Relaxed structures from a DFT study of interstitial As in Sc2O3 (Ia-3)

They can include metastable forms and reference structures, such as a clean host or a free molecule. Learned potentials proposed many of the starting structures, and made any amorphous part.

A periodic cell (AsO48Sc32, charge +4, net moment 1 μB), relaxed in DD-RSH-CAM:
81
Lattice="0 0 -9.8336 0 9.8336 0 9.8336 0 0" pbc="T T T"
Sc 7.321 6.965 -9.832
O 3.48 1.313 -8.905
O 6.294 3.637 -8.902
O 1.359 6.299 -8.856
O 8.402 8.462 -8.862
As 1.11 1.109 -8.73
O 9.199 1.218 -8.584
O 1.256 9.197 -8.621
O 6.3 0.983 -8.48
O 0.936 3.479 -8.526
O 3.631 4.017 -8.468
O 5.857 6.3 -8.532
O 3.95 8.458 -8.517
O 8.54 5.815 -8.441
Sc 4.957 2.497 -7.714
Sc 9.743 7.267 -7.669
Sc 7.003 4.922 -7.358
Sc 2.126 4.956 -7.343
Sc 7.71 9.789 -7.319
Sc 3.004 9.783 -7.221
Sc 4.941 7.343 -7.009
Sc 9.784 2.618 -6.836
O 1.314 0.935 -6.36
O 3.621 5.854 -6.3
O 6.229 8.891 -6.307
O 4.018 1.371 -6.209
O 5.854 3.539 -6.219
O 8.515 4.032 -6.246
O 0.938 6.293 -6.202
O 8.898 8.454 -6.194
O 8.459 1.322 -5.89
O 6.302 6.215 -5.858
O 1.371 3.63 -5.822
O 3.594 8.514 -5.807
Sc 2.497 2.125 -4.883
Sc 7.343 2.83 -4.899
Sc -0.001 4.946 -4.873
Sc 4.927 4.926 -4.913
Sc 2.482 7.002 -4.917
Sc 7.369 7.706 -4.903
Sc 4.967 9.832 -4.893
Sc 9.808 9.823 -4.886
O 6.301 1.307 -3.983
O 3.539 3.62 -3.986
O 8.448 6.208 -3.968
O 1.399 8.539 -4.024
O 8.892 3.532 -3.611
O 3.982 6.301 -3.624
O 5.871 8.447 -3.631
O 3.638 0.937 -3.546
O 0.984 1.358 -3.541
O 6.216 3.981 -3.538
O 1.307 5.856 -3.538
O 8.556 8.898 -3.499
Sc 0.008 7.321 -2.874
Sc 4.922 2.481 -2.837
Sc 2.171 9.741 -2.572
Sc 6.966 0.006 -2.519
Sc 2.831 4.94 -2.497
Sc 7.707 4.935 -2.471
Sc 9.79 2.52 -2.131
Sc 4.936 7.368 -2.132
O 8.463 0.977 -1.438
O 1.323 3.949 -1.381
O 6.209 5.871 -1.391
O 0.978 8.401 -1.377
O 3.646 8.898 -1.384
O 5.816 1.399 -1.3
O 4.032 3.594 -1.325
O 8.898 6.34 -1.284
O 8.455 3.645 -0.942
O 3.533 6.228 -0.948
O 6.341 8.556 -0.941
O 1.22 1.255 -0.642
Sc 9.429 9.428 -0.411
Sc 7.268 2.17 -0.098
Sc 2.619 3.004 -0.056
Sc 2.521 7.709 -0.05
Sc 4.946 4.966 -0.007
Sc 9.824 4.953 -0.032
Sc 4.954 9.807 -0.016

A periodic cell (AsO48Sc32, charge +3), relaxed in DD-RSH-CAM:
81
Lattice="0 0 -9.8336 0 9.8336 0 9.8336 0 0" pbc="T T T"
Sc 7.387 2.066 -9.83
Sc 2.486 2.78 -9.786
Sc 0.026 4.873 -9.798
Sc 7.372 7.027 -9.796
Sc 4.936 9.804 -9.815
O 6.241 3.538 -8.962
O 3.554 1.264 -8.87
O 1.42 6.206 -8.938
O 8.492 8.546 -8.903
O 5.849 6.249 -8.557
O 8.905 1.361 -8.521
O 4.01 8.418 -8.519
O 1.369 8.951 -8.511
O 6.233 0.897 -8.429
O 0.977 3.545 -8.419
O 3.629 3.961 -8.44
O 8.562 5.888 -8.216
Sc 0.151 7.504 -7.897
Sc 4.889 2.387 -7.731
Sc 6.855 4.755 -7.516
Sc 2.161 4.972 -7.423
Sc 2.841 9.819 -7.364
Sc 7.714 9.785 -7.38
Sc 9.803 2.381 -7.03
Sc 4.956 7.369 -7.038
O 8.422 3.898 -6.413
O 1.306 0.925 -6.272
O 3.701 5.837 -6.289
O 1.01 6.401 -6.33
O 6.195 8.892 -6.26
O 3.969 1.352 -6.189
O 5.814 3.487 -6.217
O 8.852 8.206 -6.19
Sc 8.77 5.971 -5.982
O 6.536 6.178 -5.899
O 8.464 1.206 -5.848
O 3.546 8.511 -5.848
O 1.375 3.597 -5.593
Sc 7.329 2.746 -4.984
Sc 4.896 0.008 -4.898
Sc 4.954 4.882 -4.884
Sc 2.526 7.019 -4.949
Sc 0.035 9.787 -4.892
Sc 2.52 2.01 -4.842
Sc 7.236 7.886 -4.767
As 0.329 4.579 -4.59
O 6.312 1.278 -3.973
O 3.62 3.578 -3.955
O 8.339 6.319 -3.908
O 1.363 8.407 -3.942
O 0.963 1.288 -3.589
O 9.161 3.533 -3.607
O 6.334 3.93 -3.556
O 3.983 6.262 -3.612
O 5.79 8.5 -3.55
O 3.639 0.909 -3.497
O 1.312 5.581 -3.545
O 8.535 8.927 -3.499
Sc 4.966 2.421 -2.792
Sc 9.768 7.412 -2.757
Sc 7.021 0.018 -2.398
Sc 2.898 4.832 -2.399
Sc 7.722 4.938 -2.392
Sc 2.126 9.775 -2.432
Sc 4.922 7.354 -2.077
Sc 0.076 2.387 -2.021
O 8.563 0.937 -1.363
O 6.23 5.837 -1.372
O 3.643 8.859 -1.364
O 5.882 1.353 -1.275
O 3.998 3.486 -1.279
O 1.329 3.945 -1.299
O 0.946 8.428 -1.289
O 8.904 6.277 -1.217
O 1.421 1.268 -0.92
O 8.479 3.6 -0.936
O 3.556 6.178 -0.949
O 6.323 8.508 -0.908
Sc 0.021 0.011 -0.019
Sc 4.9 4.886 -0.022
Sc 2.521 7.72 -0.029

A periodic cell (AsO48Sc32, charge +2, net moment 1 μB), relaxed in DD-RSH-CAM:
81
Lattice="0 0 -9.8336 0 9.8336 0 9.8336 0 0" pbc="T T T"
Sc 7.385 2.071 -9.828
Sc 2.472 2.787 -9.807
Sc 0.024 4.884 -9.8
Sc 7.372 7.026 -9.804
Sc 4.931 9.812 -9.821
O 3.548 1.269 -8.879
O 6.248 3.552 -8.947
O 1.411 6.212 -8.926
O 8.488 8.541 -8.899
O 5.854 6.252 -8.552
O 8.9 1.355 -8.527
O 0.96 3.527 -8.494
O 3.628 3.958 -8.451
O 4.006 8.421 -8.524
O 1.356 8.937 -8.504
O 6.23 0.902 -8.432
O 8.578 5.874 -8.218
Sc 0.12 7.484 -7.865
Sc 4.892 2.403 -7.729
Sc 6.888 4.788 -7.493
Sc 2.157 4.931 -7.403
Sc 2.836 9.817 -7.365
Sc 7.718 9.792 -7.38
Sc 0 2.393 -7.04
Sc 4.948 7.369 -7.036
O 8.458 3.9 -6.381
O 1.3 0.892 -6.283
O 3.693 5.852 -6.293
O 1.004 6.368 -6.295
O 6.201 8.887 -6.265
O 3.975 1.349 -6.199
O 5.826 3.496 -6.222
O 8.866 8.206 -6.174
O 8.458 1.216 -5.863
O 1.482 3.556 -5.868
O 6.534 6.163 -5.885
O 3.553 8.515 -5.851
Sc 8.904 5.834 -5.847
Sc 4.896 0.008 -4.899
Sc 2.506 2.031 -4.88
Sc 7.349 2.751 -4.942
Sc 4.952 4.885 -4.894
Sc 2.512 7.029 -4.92
Sc 0.023 9.79 -4.897
Sc 7.257 7.853 -4.799
As 0.526 4.382 -4.392
O 6.301 1.28 -3.97
O 3.588 3.598 -3.974
O 1.379 8.482 -3.958
O 8.372 6.283 -3.912
O 0.945 1.319 -3.609
O 8.886 3.427 -3.567
O 4.014 6.274 -3.62
O 5.804 8.493 -3.563
O 3.631 0.922 -3.509
O 6.259 3.948 -3.538
O 8.53 8.914 -3.508
O 1.351 5.855 -3.438
Sc 4.946 2.436 -2.799
Sc 9.808 7.391 -2.76
Sc 7.024 0.015 -2.416
Sc 2.877 4.87 -2.412
Sc 7.712 4.908 -2.404
Sc 2.119 9.796 -2.446
Sc 4.925 7.354 -2.083
Sc 0.038 2.401 -2.042
O 8.552 0.932 -1.36
O 6.226 5.841 -1.365
O 3.639 8.868 -1.369
O 5.873 1.358 -1.281
O 3.984 3.498 -1.287
O 1.31 3.962 -1.331
O 0.948 8.439 -1.29
O 8.889 6.282 -1.225
O 1.409 1.276 -0.933
O 8.469 3.608 -0.902
O 3.558 6.189 -0.943
O 6.319 8.513 -0.913
Sc 0.02 0.011 -0.018
Sc 4.899 4.887 -0.023
Sc 2.503 7.718 -0.026

A periodic cell (AsO48Sc32, charge +1), relaxed in DD-RSH-CAM:
81
Lattice="0 0 -9.8336 0 9.8336 0 9.8336 0 0" pbc="T T T"
Sc 2.464 2.796 -9.809
Sc 0.018 4.892 -9.794
Sc 7.371 7.023 -9.811
Sc 4.926 9.815 -9.827
O 3.545 1.269 -8.878
O 6.255 3.565 -8.943
O 1.405 6.22 -8.919
O 8.48 8.543 -8.9
O 5.852 6.261 -8.554
O 8.901 1.359 -8.53
O 0.949 3.526 -8.514
O 3.632 3.963 -8.461
O 4.001 8.424 -8.526
O 1.342 8.932 -8.497
O 6.226 0.907 -8.434
O 8.58 5.867 -8.247
Sc 0.094 7.472 -7.845
Sc 4.891 2.413 -7.728
Sc 6.907 4.814 -7.483
Sc 2.161 4.923 -7.399
Sc 2.828 9.821 -7.36
Sc 7.718 9.799 -7.381
Sc 0.016 2.406 -7.041
Sc 4.94 7.37 -7.035
O 8.463 3.89 -6.388
O 1.292 0.886 -6.283
O 3.691 5.859 -6.299
O 1.016 6.377 -6.289
O 6.198 8.888 -6.273
O 3.971 1.353 -6.2
O 5.833 3.501 -6.231
O 8.874 8.237 -6.173
O 1.523 3.539 -5.966
O 8.453 1.217 -5.87
O 6.506 6.161 -5.877
O 3.549 8.519 -5.85
Sc 9.015 5.724 -5.735
Sc 4.885 0.01 -4.899
Sc 2.474 2.065 -4.866
Sc 7.353 2.748 -4.934
Sc 4.958 4.889 -4.902
Sc 2.501 7.03 -4.903
Sc 0.016 9.783 -4.9
Sc 7.269 7.834 -4.824
As 0.659 4.249 -4.259
O 6.291 1.276 -3.974
O 3.631 3.594 -3.998
O 1.382 8.502 -3.969
O 8.364 6.278 -3.9
O 0.922 1.277 -3.606
O 8.79 3.385 -3.551
O 4.021 6.273 -3.627
O 5.808 8.486 -3.576
O 3.622 0.93 -3.508
O 6.239 3.959 -3.537
O 8.52 8.909 -3.513
O 1.367 5.953 -3.394
Sc 4.942 2.444 -2.807
Sc 9.818 7.389 -2.758
Sc 2.111 9.8 -2.455
Sc 7.025 0.016 -2.424
Sc 2.843 4.854 -2.445
Sc 7.711 4.891 -2.416
Sc 0.053 2.433 -2.075
Sc 4.92 7.349 -2.089
O 8.552 0.936 -1.365
O 6.222 5.84 -1.37
O 3.637 8.867 -1.374
O 5.873 1.363 -1.281
O 3.977 3.497 -1.297
O 1.313 3.985 -1.287
O 0.945 8.449 -1.286
O 8.883 6.288 -1.228
O 1.411 1.286 -0.941
O 8.469 3.615 -0.897
O 3.553 6.188 -0.948
O 6.318 8.515 -0.919
Sc 0.019 0.023 -0.021
Sc 7.391 2.078 0.001
Sc 4.897 4.888 -0.034
Sc 2.495 7.716 -0.027

A periodic cell (AsO48Sc32, net moment 1 μB), relaxed in DD-RSH-CAM:
81
Lattice="0 0 -9.8336 0 9.8336 0 9.8336 0 0" pbc="T T T"
Sc 0.022 0.03 -9.827
Sc 7.392 2.084 -9.808
Sc 2.459 2.811 -9.817
Sc 0.013 4.9 -9.799
Sc 7.373 7.028 -9.813
Sc 4.923 9.822 -9.821
O 3.538 1.277 -8.872
O 6.248 3.571 -8.944
O 1.387 6.244 -8.944
O 8.473 8.553 -8.894
O 5.841 6.28 -8.568
O 8.915 1.371 -8.503
O 0.93 3.547 -8.546
O 3.647 3.98 -8.499
O 3.995 8.434 -8.519
O 1.339 8.933 -8.478
O 6.224 0.915 -8.426
O 8.564 5.884 -8.275
Sc 0.079 7.472 -7.835
Sc 4.873 2.423 -7.726
Sc 6.887 4.836 -7.486
Sc 2.21 4.955 -7.43
Sc 7.728 9.818 -7.363
Sc 2.828 9.818 -7.339
Sc 0.064 2.445 -7.005
Sc 4.937 7.38 -7.022
O 8.41 3.899 -6.453
O 1.289 0.88 -6.256
O 3.701 5.881 -6.306
O 1.01 6.372 -6.293
O 6.204 8.894 -6.265
O 3.993 1.331 -6.201
O 5.809 3.506 -6.234
O 8.871 8.267 -6.174
O 1.803 3.51 -6.143
O 8.438 1.229 -5.859
O 6.481 6.17 -5.88
O 3.55 8.518 -5.837
Sc 9.069 5.663 -5.7
Sc 4.881 0.001 -4.891
Sc 2.47 2.057 -4.86
Sc 7.33 2.74 -4.948
Sc 4.938 4.888 -4.903
Sc 2.471 7.013 -4.858
Sc 0.004 9.793 -4.878
Sc 7.281 7.823 -4.83
As 0.563 3.876 -4.444
O 6.285 1.28 -3.968
O 3.623 3.595 -3.978
O 1.384 8.541 -3.995
O 8.384 6.259 -3.916
O 4.057 6.271 -3.634
O 5.817 8.483 -3.572
O 3.624 0.929 -3.497
O 0.893 1.213 -3.526
O 8.739 3.338 -3.512
O 6.235 3.966 -3.544
O 8.506 8.906 -3.511
O 1.446 6.113 -3.29
Sc 4.931 2.458 -2.803
Sc 0.018 7.376 -2.75
Sc 2.785 4.88 -2.481
Sc 7.023 0.015 -2.42
Sc 7.727 4.891 -2.424
Sc 2.104 9.794 -2.45
Sc 4.92 7.344 -2.092
Sc 0.044 2.415 -2.043
O 6.23 5.844 -1.382
O 3.645 8.869 -1.367
O 8.542 0.929 -1.334
O 5.872 1.369 -1.272
O 3.967 3.5 -1.302
O 1.297 3.973 -1.312
O 0.944 8.468 -1.271
O 8.873 6.292 -1.233
O 1.409 1.287 -0.907
O 8.459 3.618 -0.885
O 3.557 6.196 -0.946
O 6.314 8.522 -0.914
Sc 4.898 4.887 -0.063
Sc 2.49 7.723 -0.031

A periodic cell (AsO48Sc32, charge -1), relaxed in DD-RSH-CAM:
81
Lattice="0 0 -9.8336 0 9.8336 0 9.8336 0 0" pbc="T T T"
Sc 0.021 0.047 -9.804
Sc 7.397 2.089 -9.787
Sc 2.45 2.827 -9.81
Sc 0.003 4.912 -9.788
Sc 7.373 7.034 -9.82
Sc 4.92 9.83 -9.819
O 1.374 6.259 -8.95
O 3.531 1.286 -8.871
O 6.242 3.58 -8.947
O 8.469 8.559 -8.895
O 5.831 6.299 -8.584
O 8.913 1.377 -8.488
O 0.921 3.575 -8.54
O 3.658 4.002 -8.533
O 3.99 8.441 -8.52
O 1.335 8.927 -8.469
O 6.215 0.924 -8.423
O 8.546 5.901 -8.316
Sc 0.061 7.471 -7.823
Sc 4.855 2.438 -7.721
Sc 6.872 4.859 -7.486
Sc 7.733 0.002 -7.359
Sc 2.237 4.959 -7.432
Sc 2.833 9.814 -7.333
Sc 4.937 7.386 -7.018
Sc 0.121 2.483 -6.932
O 8.358 3.922 -6.498
O 3.704 5.901 -6.31
O 1.009 6.369 -6.291
O 6.206 8.894 -6.266
O 1.302 0.844 -6.246
O 4.023 1.3 -6.21
O 2.023 3.458 -6.242
O 5.79 3.513 -6.237
O 8.87 8.302 -6.18
O 8.412 1.22 -5.856
O 6.443 6.185 -5.882
O 3.553 8.514 -5.829
Sc 9.137 5.582 -5.638
Sc 7.344 2.739 -4.96
Sc 2.473 2.048 -4.875
Sc 4.926 4.884 -4.909
Sc 4.889 9.83 -4.888
Sc 9.829 9.816 -4.866
Sc 2.462 7.016 -4.846
Sc 7.293 7.814 -4.847
As 0.536 3.671 -4.541
O 6.285 1.282 -3.964
O 3.639 3.587 -3.967
O 1.382 8.556 -4.009
O 8.389 6.254 -3.919
O 4.053 6.267 -3.64
O 5.825 8.475 -3.574
O 3.628 0.919 -3.493
O 0.865 1.171 -3.456
O 8.711 3.306 -3.496
O 6.238 3.975 -3.549
O 8.497 8.904 -3.508
O 1.463 6.178 -3.246
Sc 4.933 2.461 -2.807
Sc 0.017 7.391 -2.74
Sc 2.737 4.855 -2.519
Sc 7.023 0.018 -2.418
Sc 7.741 4.884 -2.432
Sc 2.101 9.795 -2.442
Sc 4.912 7.338 -2.098
Sc 0.042 2.421 -2.031
O 6.234 5.848 -1.397
O 3.646 8.868 -1.362
O 8.535 0.929 -1.318
O 5.871 1.373 -1.268
O 3.956 3.497 -1.312
O 1.286 3.976 -1.306
O 0.94 8.481 -1.262
O 8.868 6.299 -1.243
O 3.553 6.197 -0.952
O 1.408 1.298 -0.878
O 8.452 3.626 -0.876
O 6.308 8.528 -0.916
Sc 4.895 4.889 -0.088
Sc 2.482 7.721 -0.032

A periodic cell (AsO48Sc32, charge -2, net moment 1 μB), relaxed in DD-RSH-CAM:
81
Lattice="0 0 -9.8336 0 9.8336 0 9.8336 0 0" pbc="T T T"
O 3.513 1.283 -8.907
O 6.312 3.626 -8.918
O 1.41 6.17 -8.92
O 8.392 8.491 -8.788
O 8.881 1.314 -8.64
O 0.993 3.48 -8.605
O 3.924 8.443 -8.574
O 6.185 0.977 -8.5
O 3.64 3.948 -8.491
O 8.56 5.857 -8.54
O 5.816 6.269 -8.55
O 1.249 8.832 -8.517
Sc 4.923 2.473 -7.751
Sc 9.813 7.353 -7.722
Sc 7.732 0.044 -7.478
Sc 2.144 4.896 -7.436
Sc 7.06 4.958 -7.428
Sc 2.764 9.804 -7.445
Sc 0.006 2.4 -7.156
Sc 4.877 7.367 -7.086
O 8.608 3.866 -6.451
O 1.311 0.937 -6.382
O 6.091 9.015 -6.443
O 3.957 1.397 -6.264
O 3.627 5.828 -6.314
O 0.974 6.233 -6.262
O 8.918 8.551 -6.302
O 5.884 3.583 -6.234
O 8.454 1.299 -5.952
O 1.462 3.548 -5.982
O 6.242 6.302 -5.951
O 3.464 8.527 -5.905
Sc 0.047 0.031 -5.007
Sc 2.484 2.094 -4.973
Sc 7.394 2.78 -4.951
Sc 0.161 4.72 -4.978
Sc 7.282 8.215 -5.05
Sc 4.841 0.044 -4.947
Sc 4.961 4.934 -4.905
Sc 2.408 6.986 -4.932
As 7.958 6.043 -4.347
O 6.255 1.287 -4.108
O 3.533 3.609 -4.021
O 1.329 8.51 -4.004
O 8.495 9.142 -3.772
O 0.999 1.382 -3.689
O 3.967 6.286 -3.652
O 3.597 0.923 -3.58
O 8.916 3.383 -3.636
O 1.303 5.757 -3.611
O 5.781 8.546 -3.624
O 6.158 3.827 -3.474
Sc 4.919 2.376 -2.84
Sc 9.673 7.509 -2.712
Sc 2.816 4.885 -2.495
Sc 2.113 9.789 -2.505
Sc 7.623 4.651 -2.286
Sc 7.114 9.684 -2.339
Sc 0.04 2.402 -2.128
Sc 4.908 7.364 -2.135
O 8.516 1.065 -1.446
O 1.338 3.91 -1.423
O 6.217 5.809 -1.373
O 8.986 6.006 -1.433
O 1.095 8.357 -1.355
O 8.44 8.41 -1.436
O 3.613 8.893 -1.433
O 5.864 1.322 -1.329
O 3.985 3.489 -1.324
O 1.381 1.208 -1.007
O 3.54 6.185 -0.982
O 6.079 8.463 -0.854
O 8.512 3.53 -0.846
Sc 7.5 7.098 -0.204
Sc 9.655 9.611 -0.217
Sc 2.465 2.752 -0.058
Sc 7.368 2.077 -0.02
Sc 0.041 4.868 -0.038
Sc 4.929 4.927 -0.006
Sc 2.463 7.692 -0.03
Sc 4.867 9.821 -0.035

A periodic cell (AsO48Sc32, charge -3), relaxed in DD-RSH-CAM:
81
Lattice="0 0 -9.8336 0 9.8336 0 9.8336 0 0" pbc="T T T"
O 3.517 1.296 -8.907
O 6.317 3.631 -8.913
O 1.423 6.166 -8.902
O 8.386 8.496 -8.79
O 8.876 1.313 -8.638
O 1.007 3.464 -8.591
O 5.816 6.292 -8.616
O 3.9 8.469 -8.608
O 6.182 0.985 -8.504
O 3.647 3.958 -8.487
O 8.562 5.863 -8.501
O 1.239 8.832 -8.517
Sc 4.929 2.489 -7.746
Sc 9.81 7.351 -7.712
Sc 7.723 0.043 -7.467
Sc 2.754 9.816 -7.451
Sc 2.144 4.889 -7.409
Sc 7.051 4.999 -7.397
Sc 0.002 2.399 -7.143
Sc 4.832 7.369 -7.124
O 8.608 3.853 -6.464
O 6.079 9.027 -6.456
O 1.305 0.928 -6.375
O 3.953 1.408 -6.268
O 3.595 5.829 -6.306
O 0.965 6.236 -6.253
O 8.903 8.543 -6.309
O 5.89 3.599 -6.222
O 6.133 6.347 -6.08
O 8.451 1.299 -5.951
O 1.457 3.542 -5.968
O 3.447 8.536 -5.922
Sc 7.247 8.12 -5.082
Sc 0.022 0.015 -5
Sc 4.853 0.045 -4.96
Sc 2.486 2.097 -4.965
Sc 7.405 2.802 -4.941
Sc 0.147 4.737 -4.947
Sc 5.053 4.997 -4.891
Sc 2.412 6.975 -4.931
As 8.015 6.039 -4.272
O 6.25 1.295 -4.118
O 3.554 3.604 -4.019
O 1.316 8.497 -4.006
O 8.457 9.126 -3.802
O 0.998 1.366 -3.682
O 3.992 6.293 -3.651
O 3.595 0.912 -3.589
O 8.933 3.348 -3.63
O 1.362 5.734 -3.61
O 5.767 8.543 -3.638
O 6.17 3.812 -3.444
Sc 4.922 2.378 -2.85
Sc 9.64 7.462 -2.722
Sc 2.84 4.875 -2.506
Sc 2.104 9.774 -2.515
Sc 7.115 9.68 -2.365
Sc 7.664 4.672 -2.285
Sc 0.049 2.398 -2.118
Sc 4.92 7.363 -2.137
O 8.517 1.062 -1.452
O 1.347 3.914 -1.413
O 6.226 5.81 -1.385
O 1.093 8.356 -1.351
O 8.431 8.412 -1.446
O 3.613 8.891 -1.449
O 5.867 1.322 -1.335
O 3.992 3.479 -1.319
O 9 6.024 -1.333
O 1.389 1.205 -1.005
O 3.546 6.184 -0.986
O 6.077 8.472 -0.86
O 8.535 3.523 -0.833
Sc 7.495 7.096 -0.192
Sc 9.646 9.6 -0.224
Sc 2.472 2.757 -0.056
Sc 4.862 9.831 -0.05
Sc 7.37 2.079 -0.022
Sc 0.046 4.861 -0.001
Sc 4.945 4.928 -0.016
Sc 2.455 7.69 -0.043

A periodic cell (AsO48Sc32, charge +4, atomic moments summing to 0.9 μB), relaxed in r2SCAN:
81
Lattice="0 0 -9.8336 0 9.8336 0 9.8336 0 0" pbc="T T T"
Sc 7.343 2.085 -9.812
Sc 2.492 2.793 -9.805
Sc 4.96 4.918 -9.806
Sc 9.806 4.916 -9.797
Sc 7.372 7.04 -9.82
Sc 2.478 7.746 -9.831
Sc 0 9.801 -9.796
Sc 4.926 9.825 -9.83
O 3.528 1.29 -8.91
O 6.308 3.612 -8.906
O 1.409 6.197 -8.94
O 8.439 8.545 -8.89
O 8.896 1.388 -8.538
O 0.98 3.538 -8.474
O 5.867 6.313 -8.55
O 3.991 8.436 -8.546
O 6.211 0.927 -8.443
O 3.643 3.982 -8.445
O 8.563 5.845 -8.392
O 1.305 8.9 -8.448
Sc 4.926 2.441 -7.751
Sc 0.014 7.425 -7.795
Sc 2.163 4.987 -7.457
Sc 6.962 4.905 -7.432
Sc 2.833 9.807 -7.414
Sc 7.71 9.813 -7.384
Sc 9.795 2.399 -7.048
Sc 4.936 7.379 -7.045
O 8.47 3.928 -6.38
O 1.323 0.962 -6.312
O 3.66 5.844 -6.304
O 0.989 6.375 -6.286
O 6.206 8.883 -6.318
O 4.043 1.333 -6.243
O 5.816 3.51 -6.203
O 8.906 8.385 -6.194
O 3.528 8.533 -5.861
O 8.451 1.257 -5.849
O 6.365 6.188 -5.849
O 1.236 3.692 -5.607
Sc 9.411 5.34 -5.346
Sc 2.618 1.927 -4.989
Sc 7.298 2.755 -4.993
Sc 2.519 7.043 -4.961
Sc 0.002 9.791 -4.951
Sc 4.959 4.945 -4.921
Sc 7.324 7.789 -4.908
Sc 4.949 9.791 -4.923
O 6.312 1.274 -3.985
O 3.469 3.619 -3.997
O 8.377 6.282 -3.932
O 1.381 8.47 -3.943
As 1.11 3.808 -3.815
O 9.152 3.681 -3.698
O 1.227 5.6 -3.689
O 0.928 1.448 -3.624
O 3.956 6.306 -3.6
O 5.85 8.445 -3.618
O 3.635 0.906 -3.547
O 6.282 3.938 -3.543
O 8.554 8.934 -3.514
Sc 4.952 2.425 -2.798
Sc 9.766 7.453 -2.76
Sc 7.709 4.955 -2.404
Sc 2.126 9.801 -2.431
Sc 7.005 9.825 -2.445
Sc 2.991 4.982 -2.305
Sc 4.944 7.408 -2.091
Sc 9.768 2.3 -1.933
O 1.299 3.989 -1.456
O 6.218 5.855 -1.395
O 3.629 8.905 -1.394
O 8.515 0.874 -1.338
O 5.847 1.39 -1.294
O 4.013 3.541 -1.288
O 8.908 6.299 -1.263
O 0.937 8.44 -1.28
O 8.444 3.594 -0.967
O 1.376 1.283 -0.91
O 3.584 6.236 -0.879
O 6.314 8.54 -0.933
